Monoclinic K3RbAu2P2 from first principles

This crystal was derived from Cs3RbAu2P2 (Pm) by replacing Cs by K.

Our DFT code relaxed the cell in r2SCAN, with our DFT code's soft PAW datasets, plane waves to 500 eV, Gaussian smearing of 0.02 eV. A copy was also relaxed with the hybrid HSE06 (VASP), PBEsol (our DFT code) and the machine-learned potential SevenNet-l3i5.

Computing times, on virtual CPUs of a shared AMD EPYC server
Method | k-points | One run
r2SCAN (our DFT code) | 4×4×4 | 2 min on 1 CPU
PBEsol (our DFT code) | 4×4×4 | 55 s on 1 CPU
r2SCAN+SOC (our DFT code) | 4×4×4 | 2.4 min on 2 CPUs
DSH (VASP) | 3×2×3 | not given
HSE06 (VASP) | 3×3×3 | not given
SevenNet-l3i5 | n/a | under 1 s on 1 CPU
One run is the wall time to compute the 8-atom cell from scratch, at fixed geometry with those k-points, plus any analysis of its bands, orbitals and charges, which differs between methods. One run of DSH (VASP) leaves out the run for its permittivity. Semilocal runs correct the energies, forces and stresses of HSE06 (VASP) for a coarse k-mesh, and a single run's time leaves them out.

The formation energy's elemental references include orthorhombic P. The HSE06 k-mesh is coarse, which can put its gap about 0.05 eV off.

The crystal is monoclinic (Pm). Its primitive cell in POSCAR format:
K3RbAu2P2
1.0
6.144 0 0.1751
0 6.2573 0
-1.9186 0 5.9565
P Rb K Au
2 1 3 2
Direct
0.4209 0 0.776
0.9447 0.5 0.2732
0.712 0.5 0.706
0.997 0 0.0085
0.6505 0 0.3481
0.3664 0.5 0.0443
0.1786 0.2486 0.5256
0.1786 0.7514 0.5256

At 0 K, r2SCAN finds no imaginary vibration at the zone centre.

Property | r2SCAN | HSE06 | PBEsol | SevenNet-l3i5
Band gap (eV) | 1.13 | 1.51 | 0.81 | n/a
Formation energy (eV/atom) | −0.589 | −0.501 | −0.464 | −0.509
Volume per atom (Å³) | 28.89 | 29.45 | 28.06 | 30.10
Bulk modulus (GPa) | n/a | n/a | 24 | 18
Harmonic-mean electron mass (m_e) | 0.329 | 0.333 | 0.285 | n/a
Shear modulus (GPa) | n/a | n/a | 11 | 7
Debye temperature from elasticity (K) | n/a | n/a | 161 | 138

In r2SCAN the gap is direct. The hybrid DSH in the program VASP disagrees on the band gap, giving 2.11 eV. AK13 in the program VASP disagrees on the band gap, giving 1.91 eV.